Relaxed structures: Sb

One point defect at a time was put into pure Sb: Sb vacancy; Sb interstitial; H interstitial. The perfect cell has 32 atoms. Its lattice was held, and the atoms relaxed.

A neutral Sb vacancy in Sb (R-3m), 32-atom cell, relaxed in PBEsol (VASP):
{"group": "R3m", "cell": {"a": 17.298, "c": 11.044}, "sites": [["Sb", "3a", 0, 0, 0.2602], ["Sb", "9b", 0.0013, 0.5006, 0.263], ["Sb", "9b", 0.0836, 0.1673, 0.3999], ["Sb", "9b", 0.0862, 0.1725, 0.9329], ["Sb", "9b", 0.1546, 0.0773, 0.6039], ["Sb", "9b", 0.1663, 0.0831, 0.0675], ["Sb", "9b", 0.1704, 0.3408, 0.0785], ["Sb", "18c", 0.0841, 0.4167, 0.9283], ["Sb", "18c", 0.0872, 0.4178, 0.3995]]}

A neutral Sb interstitial in Sb (R-3m), 32-atom cell, relaxed in PBEsol (VASP):
{"group": "R-3m", "cell": {"a": 17.298, "c": 11.044}, "sites": [["Sb", "3b", 0, 0, 0.5], ["Sb", "6c", 0, 0, 0.2253], ["Sb", "18h", 0.0014, 0.5007, 0.2555], ["Sb", "18h", 0.0828, 0.1656, 0.9239], ["Sb", "18h", 0.0929, 0.1858, 0.402], ["Sb", "36i", 0.004, 0.2542, 0.7421]]}

A neutral H interstitial in Sb (R-3m), 32-atom cell, relaxed in PBEsol (VASP):
{"group": "C2/m", "cell": {"a": 12.408, "b": 17.298, "c": 10.644, "beta": 123.37}, "sites": [["H", "2a", 0, 0, 0], ["Sb", "4i", 0.1119, 0, 0.4858], ["Sb", "4i", 0.1122, 0.5, 0.4865], ["Sb", "4i", 0.1252, 0.5, 0.0172], ["Sb", "4i", 0.1591, 0, 0.0199], ["Sb", "8j", 0.0094, 0.1232, 0.2607], ["Sb", "8j", 0.0107, 0.3746, 0.2645], ["Sb", "8j", 0.1105, 0.2487, 0.4839], ["Sb", "8j", 0.1371, 0.25, 0.0135], ["Sb", "8j", 0.2352, 0.3741, 0.2373], ["Sb", "8j", 0.2376, 0.1258, 0.2381]]}
